Relaxed structures: NbN

In NbN, every Nb atom was replaced by Ti, Zr, In or Ta. Each began in the structure of NbN, and the atoms and the lattice relaxed within its symmetry.

ZrN (Fm-3m), held on the lattice of NbN, relaxed in PBEsol (VASP):
{"group": "Fm-3m", "cell": {"a": 4.378}, "sites": [["N", "4a", 0, 0, 0], ["Zr", "4b", 0, 0, 0.5]]}
